Relaxed structures: HfSeTe

In HfSeTe, every Hf atom was replaced by Zr or Sn. Each began in the structure of HfSeTe, and the atoms and the lattice relaxed within its symmetry.

SnSeTe (P3m1), relaxed in PBE+D3(BJ) (VASP):
{"group": "P3m1", "cell": {"a": 4.064, "c": 5.734}, "sites": [["Se", "1a", 0, 0, 0.7125], ["Sn", "1b", "1/3", "2/3", 0.9877], ["Te", "1c", "2/3", "1/3", 0.2997]]}
